Relaxed structures: NbAu4

In NbAu4, every Au atom was replaced by Ni, Cu, Zn or Ag. Each began in the structure of NbAu4, and the atoms and the lattice relaxed within its symmetry.

NbAu4 (R-3m), relaxed in r2SCAN:
{"group": "R-3m", "cell": {"a": 2.915, "c": 35.859}, "sites": [["Au", "6c", 0, 0, 0.2004], ["Au", "6c", 0, 0, 0.3987], ["Nb", "3a", 0, 0, 0]]}

NbAu4 (R-3m), relaxed in PBEsol:
{"group": "R-3m", "cell": {"a": 2.888, "c": 35.473}, "sites": [["Au", "6c", 0, 0, 0.2003], ["Au", "6c", 0, 0, 0.3989], ["Nb", "3a", 0, 0, 0]]}

NbAu4 (R-3m), relaxed in HSE06:
{"group": "R-3m", "cell": {"a": 2.893, "c": 36.293}, "sites": [["Au", "6c", 0, 0, 0.2006], ["Au", "6c", 0, 0, 0.3985], ["Nb", "3a", 0, 0, 0]]}

NbNi4 (R-3m), spin-polarized, relaxed in PBEsol:
{"group": "R-3m", "cell": {"a": 2.589, "c": 30.914}, "sites": [["Nb", "3a", 0, 0, 0], ["Ni", "6c", 0, 0, 0.1978], ["Ni", "6c", 0, 0, 0.4057]]}

NbCu4 (R-3m), unstable to distortion according to a learned potential, relaxed in PBEsol:
{"group": "R-3m", "cell": {"a": 2.642, "c": 31.874}, "sites": [["Cu", "6c", 0, 0, 0.1978], ["Cu", "6c", 0, 0, 0.4062], ["Nb", "3a", 0, 0, 0]]}

NbCu4 (R-3m), unstable to distortion according to a learned potential, relaxed in HSE06:
{"group": "R-3m", "cell": {"a": 2.678, "c": 32.527}, "sites": [["Cu", "6c", 0, 0, 0.198], ["Cu", "6c", 0, 0, 0.4059], ["Nb", "3a", 0, 0, 0]]}

NbZn4 (R-3m), unstable to distortion according to a learned potential, relaxed in PBEsol:
{"group": "R-3m", "cell": {"a": 2.773, "c": 33.555}, "sites": [["Nb", "3a", 0, 0, 0], ["Zn", "6c", 0, 0, 0.1987], ["Zn", "6c", 0, 0, 0.4037]]}

NbZn4 (R-3m), unstable to distortion according to a learned potential, relaxed in HSE06:
{"group": "R-3m", "cell": {"a": 2.821, "c": 34.127}, "sites": [["Nb", "3a", 0, 0, 0], ["Zn", "6c", 0, 0, 0.1989], ["Zn", "6c", 0, 0, 0.4027]]}

NbAg4 (R-3m), relaxed in PBEsol:
{"group": "R-3m", "cell": {"a": 2.846, "c": 35.952}, "sites": [["Ag", "6c", 0, 0, 0.1995], ["Ag", "6c", 0, 0, 0.4013], ["Nb", "3a", 0, 0, 0]]}

NbAg4 (R-3m), relaxed in HSE06:
{"group": "R-3m", "cell": {"a": 2.875, "c": 36.942}, "sites": [["Ag", "6c", 0, 0, 0.1998], ["Ag", "6c", 0, 0, 0.4008], ["Nb", "3a", 0, 0, 0]]}

NbZn4 (R-3m), held on the lattice of NbAu4, relaxed in r2SCAN:
{"group": "R-3m", "cell": {"a": 2.915, "c": 35.86}, "sites": [["Nb", "3a", 0, 0, 0], ["Zn", "6c", 0, 0, 0.1993], ["Zn", "6c", 0, 0, 0.4014]]}

NbZn4 (R-3m), held on the lattice of NbAu4, relaxed in PBEsol:
{"group": "R-3m", "cell": {"a": 2.888, "c": 35.473}, "sites": [["Nb", "3a", 0, 0, 0], ["Zn", "6c", 0, 0, 0.1993], ["Zn", "6c", 0, 0, 0.4015]]}

NbZn4 (R-3m), held on the lattice of NbAu4, relaxed in HSE06:
{"group": "R-3m", "cell": {"a": 2.893, "c": 36.296}, "sites": [["Nb", "3a", 0, 0, 0], ["Zn", "6c", 0, 0, 0.1997], ["Zn", "6c", 0, 0, 0.4002]]}
